Relaxed structures: InPS4

Biaxial strain was applied to InPS4 in the (001) plane. Positive strain is tensile. The atoms and the rest of the lattice relaxed, so that the only stress is the imposed one.

InPS4 (I-4), -2% biaxial strain in the (001) plane, relaxed in PBE (VASP):
{"group": "I-4", "cell": {"a": 5.732, "c": 9.336}, "sites": [["In", "2a", 0, 0, 0], ["P", "2c", 0, 0.5, 0.25], ["S", "8g", 0.196, 0.7327, 0.3672]]}

InPS4 (I-4), -2% biaxial strain in the (001) plane, relaxed in LDA (GPAW):
{"group": "I-4", "cell": {"a": 5.388, "c": 9.153}, "sites": [["In", "2a", 0, 0, 0], ["P", "2c", 0, 0.5, 0.25], ["S", "8g", 0.1919, 0.7559, 0.3704]]}

InPS4 (I-4), -1% biaxial strain in the (001) plane, relaxed in PBE (VASP):
{"group": "I-4", "cell": {"a": 5.79, "c": 9.239}, "sites": [["In", "2a", 0, 0, 0], ["P", "2c", 0, 0.5, 0.25], ["S", "8g", 0.196, 0.7297, 0.3678]]}

InPS4 (I-4), -1% biaxial strain in the (001) plane, relaxed in LDA (GPAW):
{"group": "I-4", "cell": {"a": 5.443, "c": 9.036}, "sites": [["In", "2a", 0, 0, 0], ["P", "2c", 0, 0.5, 0.25], ["S", "8g", 0.1917, 0.7533, 0.371]]}

InPS4 (I-4), +1% biaxial strain in the (001) plane, relaxed in PBE (VASP):
{"group": "I-4", "cell": {"a": 5.907, "c": 9.049}, "sites": [["In", "2a", 0, 0, 0], ["P", "2c", 0, 0.5, 0.25], ["S", "8g", 0.196, 0.7237, 0.3689]]}

InPS4 (I-4), +1% biaxial strain in the (001) plane, relaxed in LDA (GPAW):
{"group": "I-4", "cell": {"a": 5.553, "c": 8.805}, "sites": [["In", "2a", 0, 0, 0], ["P", "2c", 0, 0.5, 0.25], ["S", "8g", 0.1913, 0.7481, 0.3723]]}

InPS4 (I-4), +2% biaxial strain in the (001) plane, relaxed in PBE (VASP):
{"group": "I-4", "cell": {"a": 5.966, "c": 8.958}, "sites": [["In", "2a", 0, 0, 0], ["P", "2c", 0, 0.5, 0.25], ["S", "8g", 0.1961, 0.7207, 0.3695]]}

InPS4 (I-4), +2% biaxial strain in the (001) plane, relaxed in LDA (GPAW):
{"group": "I-4", "cell": {"a": 5.608, "c": 8.692}, "sites": [["In", "2a", 0, 0, 0], ["P", "2c", 0, 0.5, 0.25], ["S", "8g", 0.1912, 0.7454, 0.373]]}

InPS4 (I-4), +2% biaxial strain in the (001) plane, other dimensions held, relaxed in PBE (VASP):
{"group": "I-4", "cell": {"a": 5.966, "c": 9.144}, "sites": [["In", "2a", 0, 0, 0], ["P", "2c", 0, 0.5, 0.25], ["S", "8g", 0.1976, 0.7185, 0.368]]}

InPS4 (I-4), +2% biaxial strain in the (001) plane, other dimensions held, relaxed in LDA (GPAW):
{"group": "I-4", "cell": {"a": 5.608, "c": 8.921}, "sites": [["In", "2a", 0, 0, 0], ["P", "2c", 0, 0.5, 0.25], ["S", "8g", 0.193, 0.7427, 0.3714]]}
